Relaxed structures: HfWTi2O8

Biaxial strain was applied to HfWTi2O8 in the (001) plane. Positive strain is tensile. Indices refer to the conventional cell of the ordered crystal (Pm). The atoms and the rest of the lattice relaxed, so that the only stress is the imposed one.

HfWTi2O8 (Pm), -0.5% biaxial strain in the (001) plane, relaxed in PBEsol (VASP):
{"group": "Pm", "cell": {"a": 4.697, "b": 2.978, "c": 9.495, "beta": 90.76}, "sites": [["Hf", "1a", 0.4905, 0, 0.2581], ["O", "1a", 0.1866, 0, 0.411], ["O", "1a", 0.2179, 0, 0.8973], ["O", "1a", 0.801, 0, 0.0971], ["O", "1a", 0.8077, 0, 0.6007], ["O", "1b", 0.288, 0.5, 0.1444], ["O", "1b", 0.3071, 0.5, 0.6535], ["O", "1b", 0.7038, 0.5, 0.3542], ["O", "1b", 0.7069, 0.5, 0.8458], ["Ti", "1a", 0.4988, 0, 0.7401], ["Ti", "1b", 0.998, 0.5, 0.5083], ["W", "1b", 0.9938, 0.5, 0.9894]]}

HfWTi2O8 (Pm), +0.5% biaxial strain in the (001) plane, relaxed in PBEsol (VASP):
{"group": "Pm", "cell": {"a": 4.744, "b": 3.008, "c": 9.372, "beta": 90.73}, "sites": [["Hf", "1a", 0.4906, 0, 0.2578], ["O", "1a", 0.1817, 0, 0.409], ["O", "1a", 0.2127, 0, 0.8961], ["O", "1a", 0.8092, 0, 0.0998], ["O", "1a", 0.8121, 0, 0.6028], ["O", "1b", 0.2934, 0.5, 0.1428], ["O", "1b", 0.3118, 0.5, 0.6518], ["O", "1b", 0.698, 0.5, 0.3563], ["O", "1b", 0.703, 0.5, 0.8475], ["Ti", "1a", 0.4975, 0, 0.7393], ["Ti", "1b", 0.9969, 0.5, 0.5078], ["W", "1b", 0.9932, 0.5, 0.989]]}

HfWTi2O8 (Pm), +1% biaxial strain in the (001) plane, relaxed in PBEsol (VASP):
{"group": "Pm", "cell": {"a": 4.768, "b": 3.023, "c": 9.311, "beta": 90.7}, "sites": [["Hf", "1a", 0.4907, 0, 0.2576], ["O", "1a", 0.1797, 0, 0.4081], ["O", "1a", 0.2104, 0, 0.8956], ["O", "1a", 0.8127, 0, 0.1009], ["O", "1a", 0.8138, 0, 0.6038], ["O", "1b", 0.2957, 0.5, 0.1422], ["O", "1b", 0.3138, 0.5, 0.651], ["O", "1b", 0.6957, 0.5, 0.3571], ["O", "1b", 0.7012, 0.5, 0.8483], ["Ti", "1a", 0.4969, 0, 0.7389], ["Ti", "1b", 0.9965, 0.5, 0.5076], ["W", "1b", 0.9929, 0.5, 0.9889]]}

HfWTi2O8 (Pm), +1% biaxial strain in the (001) plane, other dimensions held, relaxed in PBEsol (VASP):
{"group": "Pm", "cell": {"a": 4.768, "b": 3.023, "c": 9.433, "beta": 90.74}, "sites": [["Hf", "1a", 0.4901, 0, 0.2576], ["O", "1a", 0.1825, 0, 0.4094], ["O", "1a", 0.2122, 0, 0.8969], ["O", "1a", 0.8092, 0, 0.099], ["O", "1a", 0.8117, 0, 0.6019], ["O", "1b", 0.2927, 0.5, 0.1434], ["O", "1b", 0.3123, 0.5, 0.6528], ["O", "1b", 0.6976, 0.5, 0.3553], ["O", "1b", 0.7051, 0.5, 0.8476], ["Ti", "1a", 0.4972, 0, 0.7394], ["Ti", "1b", 0.9965, 0.5, 0.5075], ["W", "1b", 0.993, 0.5, 0.9891]]}
